Computed properties of TiRu4Al3 (P4/mmm)

TiRu4Al3 was built from MoRu4Al3 (P4/mmm) by replacing Mo by Ti.

How was it computed?
r2SCAN: meta-GGA DFT (our DFT code), gave the structure
PBEsol: plane-wave DFT (our DFT code), relaxed for itself

Computing times, on virtual CPUs of a shared AMD EPYC server
Method | k-points | One run
r2SCAN (our DFT code) | 9×9×7 | 26 s on 1 CPU
PBEsol (our DFT code) | 9×9×7 | 28 s on 1 CPU
SCAN (VASP) | 9×9×7 | not given
MS0 (VASP) | 9×9×7 | not given
HSE06 (our DFT code) | 7×7×6 | 40 s on 4 CPUs
HISS (our DFT code) | 7×7×6 | 50 s on 4 CPUs
One run is the wall time to compute the 8-atom cell from scratch, at fixed geometry with those k-points, plus any analysis of its bands, orbitals and charges, which differs between methods.

The resistivity is only the part that phonons cause in a perfect, ordered crystal, by the Boltzmann equation with harmonic phonons and no thermal expansion. In tests, half of 74 compounds measured 1.1 to 2 times r2SCAN's value, or 1.2 to 2.1 times PBEsol's, in part from their defects. A quarter measured more, carbides often several times as much, and a few about a third less than was computed. The mean over directions is the inverse of the mean conductivity, and is near a polycrystal's value.

What does the calculation predict?
Property | r2SCAN | PBEsol
Formation energy (eV/atom) | −0.795 | −0.703
Volume per atom (Å³) | 13.55 | 13.42
Resistivity from phonons at 300 K (mean over directions), in μΩ cm | 12.7 | 12.4
Bulk modulus (GPa) | n/a | 225

It has no band gap in r2SCAN, and the states at the Fermi level are mainly Ru d. It has none in HSE06 or HISS either.

What is known of its stability?
At 0 K, r2SCAN finds no imaginary vibration in a supercell of 144 atoms.

Where are the atoms?
data_TiRu4Al3
_symmetry_space_group_name_H-M 'P4/mmm'
_symmetry_Int_Tables_number 123
_cell_length_a 4.246
_cell_length_b 4.246
_cell_length_c 6.012
_cell_angle_alpha 90
_cell_angle_beta 90
_cell_angle_gamma 90
loop_
_atom_site_label
_atom_site_fract_x
_atom_site_fract_y
_atom_site_fract_z
Al1 0 0 0.5
Al2 0.5 0.5 0
Al3 0.5 0.5 0.5
Ti1 0 0 0
Ru1 0 0.5 0.254